Relaxed structures: BaPb

Films of BaPb with (001) faces were cut to different thicknesses. Each has the bulk's composition, and bare surfaces. The in-plane lattice was held at the bulk's, and all atoms relaxed.

The (001) surface of BaPb (Cmcm), 7.2 Å film, relaxed in PBEsol (GPAW):
6
Lattice="6.8529 -0.0079 0 -2.0434 4.8896 0 0 0 17.7997" pbc="T T F"
Ba 1.52 0.635 6.482
Pb 4.96 2.073 6.61
Pb -0.067 2.844 8.9
Ba 3.21 4.213 8.9
Pb 4.96 2.073 11.19
Ba 1.52 0.635 11.318

The (001) surface of BaPb (Cmcm), 9.6 Å film, relaxed in PBEsol (GPAW):
8
Lattice="6.8529 -0.0079 0 -2.0434 4.8896 0 0 0 20.1996" pbc="T T F"
Ba 1.486 0.621 6.387
Pb 4.913 2.053 6.516
Pb -0.178 2.797 8.852
Ba 3.182 4.202 8.926
Ba 1.628 0.68 11.274
Pb 4.988 2.084 11.348
Pb -0.103 2.829 13.683
Ba 3.324 4.261 13.812

The (001) surface of BaPb (Cmcm), 12.0 Å film, relaxed in PBEsol (GPAW):
10
Lattice="6.8529 -0.0079 0 -2.0434 4.8896 0 0 0 22.5994" pbc="T T F"
Ba 1.531 0.64 6.381
Pb 4.983 2.082 6.503
Pb -0.131 2.817 8.855
Ba 3.208 4.212 8.878
Ba 1.563 0.653 11.3
Pb 4.979 2.081 11.3
Pb -0.131 2.817 13.745
Ba 3.208 4.212 13.722
Pb 4.983 2.082 16.097
Ba 1.531 0.64 16.218

The (001) surface of BaPb (Cmcm), 14.4 Å film, relaxed in PBEsol (GPAW):
12
Lattice="6.8529 -0.0079 0 -2.0434 4.8896 0 0 0 24.9993" pbc="T T F"
Ba 1.483 0.62 6.355
Pb 4.952 2.069 6.503
Pb -0.174 2.799 8.861
Ba 3.161 4.193 8.856
Ba 1.545 0.646 11.283
Pb 4.938 2.064 11.28
Pb -0.128 2.818 13.72
Ba 3.264 4.236 13.717
Ba 1.649 0.689 16.144
Pb 4.984 2.083 16.138
Pb -0.142 2.812 18.496
Ba 3.327 4.262 18.644
